Relaxed structures: V6WGe

In V6WGe, every Ge atom was replaced by Si or Sn. Each began in the structure of V6WGe, and the atoms and the lattice relaxed within its symmetry.

V6WGe (Pm-3), relaxed in WC (Quantum ESPRESSO):
{"group": "Pm-3", "cell": {"a": 4.761}, "sites": [["Ge", "1b", 0.5, 0.5, 0.5], ["V", "6f", 0, 0.5, 0.2477], ["W", "1a", 0, 0, 0]]}

V6WGe (Pm-3), relaxed in GAM (VASP):
{"group": "Pm-3", "cell": {"a": 4.8}, "sites": [["Ge", "1b", 0.5, 0.5, 0.5], ["V", "6f", 0, 0.5, 0.2487], ["W", "1a", 0, 0, 0]]}

V6WGe (Pm-3), relaxed in HSE12 (our DFT code):
{"group": "Pm-3", "cell": {"a": 4.757}, "sites": [["Ge", "1b", 0.5, 0.5, 0.5], ["V", "6f", 0, 0.5, 0.2469], ["W", "1a", 0, 0, 0]]}

V6WGe (Pm-3), relaxed in LDA (SIESTA):
{"group": "Pm-3", "cell": {"a": 4.727}, "sites": [["Ge", "1b", 0.5, 0.5, 0.5], ["V", "6f", 0, 0.5, 0.2476], ["W", "1a", 0, 0, 0]]}

V6WSi (Pm-3), relaxed in GAM (VASP):
{"group": "Pm-3", "cell": {"a": 4.756}, "sites": [["Si", "1b", 0.5, 0.5, 0.5], ["V", "6f", 0, 0.5, 0.2527], ["W", "1a", 0, 0, 0]]}

V6WSn (Pm-3), relaxed in PBEsol (our DFT code):
{"group": "Pm-3", "cell": {"a": 4.847}, "sites": [["Sn", "1b", 0.5, 0.5, 0.5], ["V", "6f", 0, 0.5, 0.2375], ["W", "1a", 0, 0, 0]]}

V6WSn (Pm-3), relaxed in WC (Quantum ESPRESSO):
{"group": "Pm-3", "cell": {"a": 4.854}, "sites": [["Sn", "1b", 0.5, 0.5, 0.5], ["V", "6f", 0, 0.5, 0.2379], ["W", "1a", 0, 0, 0]]}

V6WSn (Pm-3), relaxed in GAM (VASP):
{"group": "Pm-3", "cell": {"a": 4.899}, "sites": [["Sn", "1b", 0.5, 0.5, 0.5], ["V", "6f", 0, 0.5, 0.241], ["W", "1a", 0, 0, 0]]}

V6WSn (Pm-3), relaxed in r2SCAN+SOC (our DFT code):
{"group": "Pm-3", "cell": {"a": 4.878}, "sites": [["Sn", "1b", 0.5, 0.5, 0.5], ["V", "6f", 0, 0.5, 0.2382], ["W", "1a", 0, 0, 0]]}

V6WSn (Pm-3), relaxed in HSE12 (our DFT code):
{"group": "Pm-3", "cell": {"a": 4.846}, "sites": [["Sn", "1b", 0.5, 0.5, 0.5], ["V", "6f", 0, 0.5, 0.2394], ["W", "1a", 0, 0, 0]]}

V6WSn (Pm-3), relaxed in HSE06 (our DFT code):
{"group": "Pm-3", "cell": {"a": 4.855}, "sites": [["Sn", "1b", 0.5, 0.5, 0.5], ["V", "6f", 0, 0.5, 0.2386], ["W", "1a", 0, 0, 0]]}

V6WSn (Pm-3), relaxed in LDA (SIESTA):
{"group": "Pm-3", "cell": {"a": 4.82}, "sites": [["Sn", "1b", 0.5, 0.5, 0.5], ["V", "6f", 0, 0.5, 0.2369], ["W", "1a", 0, 0, 0]]}

V6WSn (Pm-3), held on the lattice of V6WGe, relaxed in r2SCAN (our DFT code):
{"group": "Pm-3", "cell": {"a": 4.787}, "sites": [["Sn", "1b", 0.5, 0.5, 0.5], ["V", "6f", 0, 0.5, 0.2392], ["W", "1a", 0, 0, 0]]}

V6WSn (Pm-3), held on the lattice of V6WGe, relaxed in PBEsol (our DFT code):
{"group": "Pm-3", "cell": {"a": 4.755}, "sites": [["Sn", "1b", 0.5, 0.5, 0.5], ["V", "6f", 0, 0.5, 0.2387], ["W", "1a", 0, 0, 0]]}

V6WSn (Pm-3), held on the lattice of V6WGe, relaxed in GAM (VASP):
{"group": "Pm-3", "cell": {"a": 4.801}, "sites": [["Sn", "1b", 0.5, 0.5, 0.5], ["V", "6f", 0, 0.5, 0.2416], ["W", "1a", 0, 0, 0]]}

V6WSn (Pm-3), held on the lattice of V6WGe, relaxed in r2SCAN+SOC (our DFT code):
{"group": "Pm-3", "cell": {"a": 4.785}, "sites": [["Sn", "1b", 0.5, 0.5, 0.5], ["V", "6f", 0, 0.5, 0.2391], ["W", "1a", 0, 0, 0]]}

V6WSn (Pm-3), held on the lattice of V6WGe, relaxed in HSE12 (our DFT code):
{"group": "Pm-3", "cell": {"a": 4.757}, "sites": [["Sn", "1b", 0.5, 0.5, 0.5], ["V", "6f", 0, 0.5, 0.2404], ["W", "1a", 0, 0, 0]]}

V6WSn (Pm-3), held on the lattice of V6WGe, relaxed in HSE06 (our DFT code):
{"group": "Pm-3", "cell": {"a": 4.766}, "sites": [["Sn", "1b", 0.5, 0.5, 0.5], ["V", "6f", 0, 0.5, 0.2396], ["W", "1a", 0, 0, 0]]}
